Relaxed structures: GaPO4

The crystal structure of GaPO4 was changed from P3121 to C2221 or I-4. The composition was held, and the atoms and the lattice relaxed within each structure's symmetry.

GaPO4 (C2221), relaxed in PBE (VASP):
{"group": "C222_1", "cell": {"a": 7.128, "b": 7.157, "c": 7.069}, "sites": [["Ga", "4a", 0.1918, 0, 0.5], ["O", "8c", 0.0339, 0.1921, 0.5707], ["O", "8c", 0.1731, 0.436, 0.7879], ["P", "4b", 0, 0.311, 0.75]]}
